Crystal record: NaMg4VO7 (P63mc)

The starting structure is that of KZn4SbO7 (P63mc), with Sb replaced by V, K replaced by Na, and Zn replaced by Mg.

Method
VASP relaxed the atoms and the lattice in PBE+U, with PBE PAW potentials (O, Na_pv, Mg, V_pv), a 520 eV cutoff, Gaussian smearing of 0.05 eV, U = 3.25 eV on V d and 4×4×3 k-points along the computed cell's own vectors. r2SCAN was run once at that geometry, with no U, from the same starting spins. The spins are collinear and spin–orbit coupling is left out, so no moment has an orbital part. An atom's moment is the part within a sphere round it, so the atoms' moments needn't add up to the cell's.

Computing times, on virtual CPUs of a shared server
Method | k-points | Work | Runs | Total CPU time
PBE+U (VASP) | 4×4×3 | 1 cell of 26 atoms, relaxed | 3 | 28 min
r2SCAN (VASP) | 4×4×3 | 1 cell of 26 atoms, fixed geometry | 1 | 26 min
A total includes any relaxation, mostly from another method's geometry, and further runs for band edges, spin states, other properties or references, whose cells and meshes can differ.

The PBE+U formation energy is against the pure elements, each relaxed by the same method but with no U on V. It includes the fitted corrections of Wang et al. (2021) that the Materials Project uses: −0.687 eV for each O and −1.700 eV for each V. In a test on known compounds, such values lay typically 0.05 eV per atom from measured enthalpies, and over 0.18 in one case of ten. It doesn't show whether the crystal is stable against other compounds.

Structure
The crystal is hexagonal, P63mc (No. 186), with a = 6.163 Å, c = 9.627 Å. These and the sites are of the conventional cell, and the computed one has 26 atoms.

Element | Site | Position | Spin moment in PBE+U (μB) | Spin moment in r2SCAN (μB)
O | 2a | 0, 0, 0.0511 | 0.00 | 0.00
O | 6c | 0.1838, 0.3677, 0.3034 | 0.00 | 0.00
O | 6c | 0.0362, 0.5181, 0.0725 | 0.00 | 0.00
Na | 2b | 2/3, 1/3, 0.3664 | 0.00 | 0.00
Mg | 2a | 0, 0, 0.2556 | 0.00 | 0.00
Mg | 6c | 0.3461, 0.1731, 0.0085 | 0.00 | 0.00
V | 2b | 1/3, 2/3, 0.1939 | 0.00 | 0.00

Results
Net spin moment of the 26-atom cell: PBE+U gives 0.00 μB, r2SCAN gives 0.00 μB
Formation energy: PBE+U gives −2.591 eV/atom
Volume: PBE+U gives 12.18 Å³ per atom

In PBE+U the state given has no atom with a moment of 0.1 μB or more, and a gap at the computed k-points. Its spins started with sizes of 3 μB on V. The crystal was first relaxed from a start with parallel spins, and one other pattern of signs was then tried at that geometry. That ended with much the same moments as the first. An order that wasn't tried may lie lower. The relaxation kept the symmetry of the atoms and their starting spins. Any distortions of under 0.02 Å were then averaged out.